Relaxed structures: GaAl5AsP5

One point defect at a time was put into GaAl5AsP5: P-on-Al antisite (next to 1 As and 3 P); P-on-Al antisite (next to 4 P); Al-on-P antisite (next to 2 Al and 2 Ga). The perfect cell has 24 atoms. Its lattice was held, and the atoms relaxed.

A neutral P-on-Al antisite (next to 1 As and 3 P) in GaAl5AsP5 (Pmm2), 24-atom cell, spin-polarized, relaxed in PBE (VASP):
24
Lattice="-3.9217 0 -5.5342 3.9217 0 -5.5342 0 -11.7687 0" pbc="T T T"
Al 0.009 -0.003 -10.964
P -0.006 -9.764 -9.677
P -0.016 -5.885 -9.714
P -0.049 -2.016 -9.68
Al -1.961 -2.037 -8.285
As 1.961 -11.723 -6.886
P -1.961 -7.823 -6.91
P 1.961 -7.81 -6.934
P -1.961 -3.958 -6.901
P 1.961 -3.95 -6.947
As -1.961 -0.002 -6.901
Al 0.009 -7.836 -5.557
Al 0.006 -3.935 -5.556
Al -0.009 -0.003 -5.43
P 0.016 -5.885 -4.18
P 0.006 -9.764 -4.142
P 0.049 -2.016 -4.146
Al -1.961 -9.724 -2.8
Al 1.961 -9.742 -2.775
Ga -1.961 -5.883 -2.827
Ga 1.961 -5.89 -2.779
P -1.961 -2.038 -2.787
Al -0.009 -7.836 -0.023
Al -0.006 -3.935 -0.022

A neutral P-on-Al antisite (next to 4 P) in GaAl5AsP5 (Pmm2), 24-atom cell, spin-polarized, relaxed in PBE (VASP):
24
Lattice="-3.9217 0 -5.5342 3.9217 0 -5.5342 0 -11.7687 0" pbc="T T T"
Al 0 -11.76 -11
P 0 -9.758 -9.698
P 0 -5.901 -9.716
P 0 -1.966 -9.668
As -1.953 -11.766 -6.916
As 1.953 -11.766 -6.916
P -1.949 -7.824 -6.92
P 1.949 -7.824 -6.92
P -1.908 -3.955 -6.922
P 1.908 -3.955 -6.922
Al 0 -7.837 -5.541
Al 0 -3.938 -5.516
Al 0 -0.001 -5.445
P 0 -5.889 -4.152
P 0 -9.77 -4.141
P 0 -1.999 -4.13
Al -1.969 -9.742 -2.792
Al 1.969 -9.742 -2.792
Ga -1.962 -5.888 -2.783
Ga 1.962 -5.888 -2.783
Al -1.963 -2.025 -2.778
Al 1.963 -2.025 -2.778
Al 0 -7.836 -0.045
P 0 -3.937 -0.017

A neutral Al-on-P antisite (next to 2 Al and 2 Ga) in GaAl5AsP5 (Pmm2), 24-atom cell, spin-polarized, relaxed in PBE (VASP):
{"group": "Amm2", "cell": {"a": 11.769, "b": 7.843, "c": 11.068}, "sites": [["Al", "2a", 0, 0, 0.4926], ["Al", "2a", 0, 0, 0.9955], ["Al", "2b", 0.5, 0, 0.8789], ["Al", "4c", 0.3207, 0, 0.0099], ["Al", "4c", 0.3335, 0, 0.4988], ["Al", "8f", 0.1709, 0.249, 0.7527], ["As", "4d", 0, 0.2491, 0.625], ["Ga", "4e", 0.5, 0.2437, 0.2435], ["P", "2b", 0.5, 0, 0.3744], ["P", "4c", 0.1659, 0, 0.8742], ["P", "4c", 0.169, 0, 0.3736], ["P", "8f", 0.3317, 0.2474, 0.6245]]}
